Relaxed structures: MgHgZn3S5

Films of MgHgZn3S5 with (11-20) faces were cut to different thicknesses. Each has the bulk's composition, and bare surfaces. Indices refer to the conventional cell of the ordered crystal (R3m). The in-plane lattice was held at the bulk's, and all atoms relaxed.

MgHgZn3S5 (R3m), relaxed in PBEsol (Quantum ESPRESSO):
{"group": "R3m", "cell": {"a": 3.885, "c": 48.106}, "sites": [["Hg", "3a", 0, 0, 0.7987], ["Mg", "3a", 0, 0, 0.9988], ["S", "3a", 0, 0, 0.1551], ["S", "3a", 0, 0, 0.3503], ["S", "3a", 0, 0, 0.5513], ["S", "3a", 0, 0, 0.7468], ["S", "3a", 0, 0, 0.9481], ["Zn", "3a", 0, 0, 0.203], ["Zn", "3a", 0, 0, 0.3985], ["Zn", "3a", 0, 0, 0.5994]]}

The (11-20) surface of MgHgZn3S5 (R3m), 3.9 Å film, relaxed in PBEsol (Quantum ESPRESSO):
20
Lattice="16.1915 0.0012 0 -0.9328 6.6645 0 0 0 14.9455" pbc="T T F"
S 15.205 0.659 6.228
S 8.193 2.623 6.189
S 5.462 0.053 6.482
S 11.497 4.797 6.495
S 1.506 4.385 6.591
Zn 13.212 0.172 7.087
Zn 6.236 2.082 7.115
Zn 2.463 6.385 7.208
Hg 9.225 4.695 7.348
Mg -0.053 2.478 7.474
Mg -0.52 5.811 7.472
Hg 9.691 1.363 7.598
Zn 2.93 3.053 7.738
Zn 5.769 5.414 7.831
Zn 12.745 3.505 7.859
S 1.972 1.053 8.355
S 11.964 1.464 8.45
S 4.996 3.385 8.464
S 14.739 3.991 8.718
S 7.727 5.956 8.757

The (11-20) surface of MgHgZn3S5 (R3m), 5.8 Å film, relaxed in PBEsol (Quantum ESPRESSO):
30
Lattice="16.1915 0.0012 0 -0.9328 6.6645 0 0 0 16.8909" pbc="T T F"
S 8.335 2.226 6.167
S 15.158 1.038 6.356
S 11.594 5.117 6.435
S 1.995 3.742 6.453
S 4.73 6.35 6.457
Mg -0.323 3.267 6.73
Hg 9.288 4.404 6.715
Zn 6.248 1.813 6.915
Zn 13.043 0.593 6.958
Zn 2.607 5.844 6.959
Mg 16.085 0.159 8.445
S 2.346 0.483 8.445
Hg 9.209 1.448 8.445
S 11.829 1.855 8.445
Zn 2.781 2.811 8.445
S 5.129 3.095 8.445
Zn 12.337 4.179 8.445
S 14.665 4.442 8.445
Zn 5.562 5.43 8.445
S 7.868 5.631 8.445
Zn 13.043 0.593 9.933
Zn 2.607 5.844 9.931
Zn 6.248 1.813 9.976
Mg -0.323 3.267 10.161
Hg 9.288 4.404 10.176
S 1.995 3.742 10.438
S 4.73 6.35 10.434
S 15.158 1.038 10.535
S 11.594 5.117 10.456
S 8.335 2.226 10.724

The (11-20) surface of MgHgZn3S5 (R3m), 7.8 Å film, relaxed in PBEsol (Quantum ESPRESSO):
40
Lattice="16.1915 0.0012 0 -0.9328 6.6645 0 0 0 18.8364" pbc="T T F"
S 8.265 2.334 6.028
S 15.185 0.999 6.284
S 1.988 3.765 6.461
S 11.579 5.071 6.456
S 4.739 6.366 6.468
Mg -0.293 3.188 6.857
Hg 9.251 4.434 6.855
Zn 13.123 0.514 7.023
Zn 6.283 1.813 6.992
Zn 2.644 5.831 7.075
Hg 9.412 1.358 8.017
Mg 16.157 0.064 8.283
Zn 2.844 2.77 8.346
Zn 12.346 4.091 8.391
Zn 5.61 5.386 8.356
S 2.385 0.462 8.52
S 11.906 1.773 8.475
S 5.16 3.074 8.511
S 14.669 4.381 8.531
S 7.897 5.653 8.564
S 15.136 1.048 10.306
S 8.363 2.321 10.273
S 1.918 3.794 10.317
S 4.694 6.406 10.326
Zn 12.812 0.759 10.445
S 11.44 5.105 10.361
Zn 6.076 2.054 10.48
Zn 2.377 6.102 10.491
Mg 15.691 3.397 10.553
Hg 8.945 4.69 10.82
Zn 3.111 2.499 11.761
Zn 12.656 3.846 11.814
Zn 5.816 5.146 11.845
Hg 9.717 1.101 11.982
Mg -0.76 6.52 11.979
S 2.455 0.432 12.376
S 12.046 1.738 12.381
S 5.205 3.034 12.368
S 14.718 4.331 12.553
S 7.799 5.667 12.809
